Computed properties of WTiO4 (Pmmm)

The starting structure is that of TiO2 (P4_2/mnm), with 1/2 of the Ti replaced by W in one ordered arrangement.

How was it computed?
VASP relaxed the cell in r2SCAN, with PBE PAW potentials (O, Ti_sv, W_sv), a 520 eV cutoff, Gaussian smearing of 0.1 eV. A copy was also relaxed with the machine-learned potential PET-OMAD-S.

Computing times, on virtual CPUs of a shared server
Method | k-points | One run
r2SCAN (VASP) | 10×4×4 | not given
r2SCAN (GPAW) | 10×4×4 | 5.5 min on 8 CPUs
SCAN (VASP) | 10×4×4 | not given
PET-OMAD-S | n/a | under 1 s on 1 CPU
One run is the wall time to compute the 12-atom cell from scratch, at fixed geometry with those k-points, plus any analysis of its bands, orbitals and charges, which differs between methods.

A machine-learned potential finds that this structure, once disturbed, distorts and gains at least 10 meV per atom. The density of states is a broadened average over interpolated bands, and can be 20% or more from the value at the Fermi level itself.

Where are the atoms?
The crystal is orthorhombic (Pmmm). Its primitive cell in fractional coordinates:
a, b, c = 2.859, 6.774, 6.759 Å; α, β, γ = 90°, 90°, 90°
O 0.5 0 0.2935
O 0 0.3027 0.5
O 0 0.6973 0.5
O 0.5 0 0.7065
O 0.5 0.5 0.792
O 0 0.787 0
O 0 0.213 0
O 0.5 0.5 0.208
Ti 0 0 0.5
Ti 0.5 0.5 0.5
W 0.5 0 0
W 0 0.5 0

What does the calculation predict?
Method | Formation energy (eV/atom) | Volume per atom (Å³) | Density of states within 0.4 eV of E_F (states/eV per atom)
r2SCAN | −2.625 | 10.91 | 0.45
PET-OMAD-S | n/a | 10.77 | n/a

It has no band gap in r2SCAN, and the states at the Fermi level are mainly W d and Ti d.

What is known of its stability?
At 0 K, PET-OMAD-S finds it unstable, with imaginary vibration at the zone centre (down to 77i cm⁻¹).